Relaxed structures: TiNbC2

In TiNbC2, every Ti atom was replaced by V, Zr or Ta. Each began in the structure of TiNbC2, and the atoms and the lattice relaxed within its symmetry.

ZrNbC2 (R-3m), held on the lattice of TiNbC2, relaxed in PBEsol (GPAW):
{"group": "R-3m", "cell": {"a": 3.096, "c": 15.13}, "sites": [["C", "6c", 0, 0, 0.2464], ["Nb", "3b", 0, 0, 0.5], ["Zr", "3a", 0, 0, 0]]}
